Monoclinic La3YSb2Se2 from first principles

This crystal was built from La2SbSe (R-3m) by replacing 25% of the La by Y in an ordered pattern.

We optimised the atoms and lattice with plane-wave r2SCAN, keeping the symmetry. For comparison we relaxed it with PBEsol and the machine-learned potential PET-OMat-S.

Computing times, on virtual CPUs of a shared AMD EPYC server
Method | k-points | One run
r2SCAN | 9×5×5 | 3.6 min on 1 CPU
PBEsol | 9×5×5 | 2.5 min on 1 CPU
PET-OMat-S | n/a | under 1 s on 1 CPU
One run is the wall time to compute the 8-atom cell from scratch, at fixed geometry with those k-points, plus any analysis of its bands, orbitals and charges, which differs between methods.

The density of states is a broadened average over interpolated bands, and can be 20% or more from the value at the Fermi level itself.

data_La3YSb2Se2
_symmetry_space_group_name_H-M 'Pm'
_symmetry_Int_Tables_number 6
_cell_length_a 7.623
_cell_length_b 4.435
_cell_length_c 7.685
_cell_angle_alpha 90
_cell_angle_beta 109.59
_cell_angle_gamma 90
loop_
_atom_site_label
_atom_site_fract_x
_atom_site_fract_y
_atom_site_fract_z
Se1 0.4891 0.5 0.9868
Se2 0.4943 0 0.5083
Sb1 0.0055 0 0.9966
Sb2 0.01 0.5 0.5084
Y1 0.2557 0 0.7522
La1 0.2633 0.5 0.2539
La2 0.7396 0.5 0.7465
La3 0.7424 0 0.2473

Property | Method and value
Formation energy (eV/atom) | r2SCAN gives −1.849, PBEsol gives −1.609, PET-OMat-S gives −1.593
Volume per atom (Å³) | r2SCAN gives 30.60, PBEsol gives 29.25, PET-OMat-S gives 30.49
Bulk modulus (GPa) | PBEsol gives 68, PET-OMat-S gives 61
Density of states within 0.4 eV of E_F (states/eV per atom) | r2SCAN gives 0.43, PBEsol gives 0.44
Shear modulus (GPa) | PBEsol gives 36, PET-OMat-S gives 30
Debye temperature from elasticity (K) | PBEsol gives 255, PET-OMat-S gives 235

It has no band gap in r2SCAN.

At 0 K, r2SCAN finds no imaginary vibration at the zone centre. Its r2SCAN energy of mixing from La2SbSe and Y2SbSe in the R-3m structure is +10 meV/atom.